Relaxed structures: La2RuPt3P4

One point defect at a time was put into La2RuPt3P4: La vacancy; P interstitial. The perfect cell has 30 atoms. Its lattice was held, and the atoms relaxed.

La2RuPt3P4 (P-4m2), relaxed in r2SCAN:
{"group": "P-4m2", "cell": {"a": 4.256, "c": 9.731}, "sites": [["La", "2g", 0, 0.5, 0.746], ["P", "1c", 0.5, 0.5, 0.5], ["P", "1d", 0, 0, 0.5], ["P", "2g", 0, 0.5, 0.1332], ["Pt", "1b", 0.5, 0.5, 0], ["Pt", "2g", 0, 0.5, 0.385], ["Ru", "1a", 0, 0, 0]]}

La2RuPt3P4 (P-4m2), relaxed in PBEsol:
{"group": "P-4m2", "cell": {"a": 4.21, "c": 9.681}, "sites": [["La", "2g", 0, 0.5, 0.7458], ["P", "1c", 0.5, 0.5, 0.5], ["P", "1d", 0, 0, 0.5], ["P", "2g", 0, 0.5, 0.1334], ["Pt", "1b", 0.5, 0.5, 0], ["Pt", "2g", 0, 0.5, 0.3832], ["Ru", "1a", 0, 0, 0]]}

A neutral La vacancy in La2RuPt3P4 (P-4m2), 30-atom cell, relaxed in r2SCAN:
29
Lattice="4.2559 4.2559 0 -8.5117 4.2559 0 0 0 9.7315" pbc="T T T"
Pt -2.111 2.128 0.007
Pt 2.111 2.128 0.007
Ru -4.256 4.256 0.014
Ru 0.017 4.256 0.02
Ru 4.239 4.256 0.02
Pt -2.128 6.384 0.017
P -2.124 4.244 1.324
P -6.388 4.268 1.324
P 2.128 4.256 1.3
La -4.283 6.411 2.495
La 0.027 6.356 2.495
Pt 2.128 4.256 3.717
Pt -6.365 4.231 3.763
Pt -2.146 4.281 3.763
P -0.005 0.035 4.805
P -2.094 2.127 4.789
P 2.094 2.129 4.789
P 0.005 4.221 4.805
P -4.256 4.256 4.902
P -2.128 6.384 4.886
Pt 0 2.128 5.986
Pt -4.281 6.414 6.002
Pt 0.025 6.354 6.002
La -6.376 4.254 7.241
La -2.136 4.258 7.241
La 2.128 4.256 7.214
P 0 2.128 8.434
P -4.269 6.413 8.471
P 0.013 6.355 8.471

A neutral La vacancy in La2RuPt3P4 (P-4m2), 30-atom cell, relaxed in PBEsol:
29
Lattice="4.2104 4.2104 0 -8.4207 4.2104 0 0 0 9.6815" pbc="T T T"
Pt -2.089 2.101 0.01
Pt 2.089 2.109 0.01
Ru -4.21 4.21 0.01
Ru 0.009 4.212 0.014
Ru 4.201 4.209 0.014
Pt -2.105 6.316 0.017
P -6.323 4.225 1.317
P -2.097 4.196 1.317
P 2.105 4.21 1.301
La -4.233 6.338 2.481
La 0.023 6.293 2.481
Pt -6.297 4.186 3.717
Pt -2.123 4.235 3.717
Pt 2.105 4.21 3.678
P -0.005 0.032 4.785
P -2.074 2.103 4.77
P 2.074 2.107 4.77
P 0.005 4.178 4.785
P -4.21 4.21 4.875
P -2.105 6.316 4.864
Pt 0 2.105 5.987
Pt -4.235 6.342 5.987
Pt 0.024 6.289 5.987
La -6.31 4.208 7.205
La -2.111 4.213 7.205
La 2.105 4.21 7.179
P 0 2.105 8.394
P -4.222 6.336 8.418
P 0.012 6.295 8.418

A neutral P interstitial in La2RuPt3P4 (P-4m2), 30-atom cell, relaxed in r2SCAN:
31
Lattice="4.2559 4.2559 0 -8.5117 4.2559 0 0 0 9.7315" pbc="T T T"
Ru 0.136 4.248 0.02
Ru -0.371 0.4 0.119
Pt 2.057 2.182 0.084
Pt -1.617 6.34 0.095
Ru -4.239 4.619 0.178
P -6.217 4.347 1.383
P -2.07 4.344 1.354
P 2.008 4.308 1.396
La -0.026 2.183 2.519
La -4.206 6.494 2.521
La -4.194 2.213 2.565
Pt -6.406 4.305 3.776
Pt -2.086 4.311 3.776
Pt 2.105 4.325 3.787
P 2.03 2.176 4.817
P -4.247 4.227 4.796
P -0.03 0.054 4.864
P -2.119 2.188 4.925
P 0.006 4.303 4.923
P -2.127 6.427 4.866
Pt -4.328 6.366 5.766
Pt -4.268 2.19 6.013
Pt -0.008 2.174 6.061
La -6.597 4.124 7.186
La -2.153 4.33 7.258
La 2.156 4.274 7.272
P -4.773 5.891 8.005
P 0.14 6.216 8.373
P -0.061 2.265 8.481
P -3.705 7.003 9.384
Pt -2.242 2.465 9.676

A neutral P interstitial in La2RuPt3P4 (P-4m2), 30-atom cell, relaxed in PBEsol:
31
Lattice="4.2104 4.2104 0 -8.4207 4.2104 0 0 0 9.6815" pbc="T T T"
Pt -2.172 2.351 0.005
Ru 0.172 4.215 0.002
Pt 2.112 2.2 0.087
Ru -4.231 4.462 0.097
Pt -1.653 6.202 0.118
Ru -0.197 0.447 0.19
P -6.302 4.28 1.31
P -2.084 4.259 1.367
P 2.044 4.32 1.374
La -4.17 2.194 2.543
La -0.003 2.215 2.544
La -4.177 6.389 2.506
Pt -6.342 4.259 3.713
Pt 2.086 4.305 3.748
Pt -2.068 4.271 3.755
P -0.027 0.066 4.821
P 2.009 2.163 4.773
P -4.216 4.179 4.762
P -2.096 6.368 4.838
P -2.095 2.177 4.911
P 0.012 4.273 4.915
Pt -4.286 6.302 5.725
Pt 0.007 2.147 6.041
Pt -4.221 2.178 6.019
La -6.562 4.036 7.176
La 2.133 4.249 7.241
La -2.12 4.284 7.233
P -4.756 5.809 7.916
P -4.085 2.047 8.371
P -0.036 2.259 8.415
P -3.725 6.876 9.345
